Relaxed structures: PtAg3

The amount of Mg in PtAg3 was varied, by putting it in place of one Ag atom (next to 12 Ag) in cells of 36, 16 and 8 atoms. In each cell the atoms and the lattice relaxed.

PtAg3 (P-6m2), relaxed in OFR2 (VASP):
{"group": "P-6m2", "cell": {"a": 2.807, "c": 9.495}, "sites": [["Ag", "1b", 0, 0, 0.5], ["Ag", "2h", "1/3", "2/3", 0.2475], ["Pt", "1a", 0, 0, 0]]}

PtAg3 (P-6m2), relaxed in r2SCAN+D3(BJ)-ATM+SOC (our DFT code):
{"group": "P-6m2", "cell": {"a": 2.814, "c": 9.549}, "sites": [["Ag", "1b", 0, 0, 0.5], ["Ag", "2h", "1/3", "2/3", 0.2475], ["Pt", "1a", 0, 0, 0]]}

PtAg3 (P-6m2), relaxed in BLYP (SIESTA):
{"group": "P-6m2", "cell": {"a": 2.915, "c": 9.837}, "sites": [["Ag", "1b", 0, 0, 0.5], ["Ag", "2h", "1/3", "2/3", 0.2465], ["Pt", "1a", 0, 0, 0]]}

Mg substituting for Ag (next to 12 Ag) in PtAg3 (P-6m2), 3.7% Mg, relaxed in r2SCAN (our DFT code):
{"group": "P-6m2", "cell": {"a": 8.479, "c": 9.576}, "sites": [["Ag", "1d", "1/3", "2/3", 0.5], ["Ag", "1f", "2/3", "1/3", 0.5], ["Ag", "6m", 0.0001, 0.3325, 0.5], ["Ag", "6n", 0.111, 0.222, 0.2486], ["Ag", "6n", 0.1112, 0.5556, 0.2482], ["Ag", "6n", 0.4442, 0.2221, 0.2484], ["Mg", "1b", 0, 0, 0.5], ["Pt", "1a", 0, 0, 0], ["Pt", "1c", "1/3", "2/3", 0], ["Pt", "1e", "2/3", "1/3", 0], ["Pt", "6l", 0.3334, 0.0001, 0]]}

Mg substituting for Ag (next to 12 Ag) in PtAg3 (P-6m2), 3.7% Mg, relaxed in PBEsol (our DFT code):
{"group": "P-6m2", "cell": {"a": 8.404, "c": 9.464}, "sites": [["Ag", "1d", "1/3", "2/3", 0.5], ["Ag", "1f", "2/3", "1/3", 0.5], ["Ag", "6m", 0.0002, 0.3327, 0.5], ["Ag", "6n", 0.1112, 0.2224, 0.2488], ["Ag", "6n", 0.1112, 0.5556, 0.2487], ["Ag", "6n", 0.4442, 0.2221, 0.2489], ["Mg", "1b", 0, 0, 0.5], ["Pt", "1a", 0, 0, 0], ["Pt", "1c", "1/3", "2/3", 0], ["Pt", "1e", "2/3", "1/3", 0], ["Pt", "6l", 0.3335, 0.0002, 0]]}

Mg substituting for Ag (next to 12 Ag) in PtAg3 (P-6m2), 8.33% Mg, relaxed in r2SCAN (our DFT code):
{"group": "P-6m2", "cell": {"a": 5.666, "c": 9.527}, "sites": [["Ag", "2g", 0, 0, 0.2488], ["Ag", "3k", 0.3339, 0.1669, 0.5], ["Ag", "6n", 0.0004, 0.5002, 0.2484], ["Mg", "1d", "1/3", "2/3", 0.5], ["Pt", "1c", "1/3", "2/3", 0], ["Pt", "3j", 0.3329, 0.1664, 0]]}

Mg substituting for Ag (next to 12 Ag) in PtAg3 (P-6m2), 8.33% Mg, relaxed in PBEsol (our DFT code):
{"group": "P-6m2", "cell": {"a": 5.614, "c": 9.43}, "sites": [["Ag", "2g", 0, 0, 0.249], ["Ag", "3k", 0.3339, 0.1669, 0.5], ["Ag", "6n", 0, 0.5, 0.2486], ["Mg", "1d", "1/3", "2/3", 0.5], ["Pt", "1c", "1/3", "2/3", 0], ["Pt", "3j", 0.3327, 0.1664, 0]]}

Mg substituting for Ag (next to 12 Ag) in PtAg3 (P-6m2), 16.7% Mg, relaxed in r2SCAN (our DFT code):
8
Lattice="2.8594 0 0 -1.4297 2.4763 0 0 0 18.8353" pbc="T T T"
Pt 0 0 0.031
Ag 0 1.651 2.386
Mg 0 0 4.709
Ag 0 1.651 7.031
Pt 0 0 9.387
Ag 0 1.651 11.727
Ag 0 0 14.126
Ag 0 1.651 16.526

Mg substituting for Ag (next to 12 Ag) in PtAg3 (P-6m2), 16.7% Mg, relaxed in PBEsol (our DFT code):
8
Lattice="2.8331 0 0 -1.4165 2.4535 0 0 0 18.6493" pbc="T T T"
Pt 0 0 0.024
Ag 0 1.636 2.359
Mg 0 0 4.662
Ag 0 1.636 6.965
Pt 0 0 9.3
Ag 0 1.636 11.62
Ag 0 0 13.987
Ag 0 1.636 16.354

Mg substituting for Ag (next to 12 Ag) in PtAg3 (P-6m2), 16.7% Mg, relaxed in OFR2 (VASP):
8
Lattice="2.8385 0 0 -1.4192 2.4582 0 0 0 18.6802" pbc="T T T"
Pt 0 0 0.028
Ag 0 1.639 2.369
Mg 0 0 4.67
Ag 0 1.639 6.971
Pt 0 0 9.312
Ag 0 1.639 11.637
Ag 0 0 14.01
Ag 0 1.639 16.383

Mg substituting for Ag (next to 12 Ag) in PtAg3 (P-6m2), 16.7% Mg, relaxed in r2SCAN+D3(BJ)-ATM+SOC (our DFT code):
8
Lattice="2.8455 0 0 -1.4227 2.4642 0 0 0 18.7854" pbc="T T T"
Pt 0 0 0.03
Ag 0 1.643 2.383
Mg 0 0 4.696
Ag 0 1.643 7.01
Pt 0 0 9.363
Ag 0 1.643 11.701
Ag 0 0 14.089
Ag 0 1.643 16.477

Mg substituting for Ag (next to 12 Ag) in PtAg3 (P-6m2), 16.7% Mg, relaxed in BLYP (SIESTA):
8
Lattice="2.9458 0 0 -1.4729 2.5511 0 0 0 19.2587" pbc="T T T"
Pt 0 0 0.058
Ag 0 1.701 2.48
Mg 0 0 4.815
Ag 0 1.701 7.149
Pt 0 0 9.572
Ag 0 1.701 11.975
Ag 0 0 14.444
Ag 0 1.701 16.913
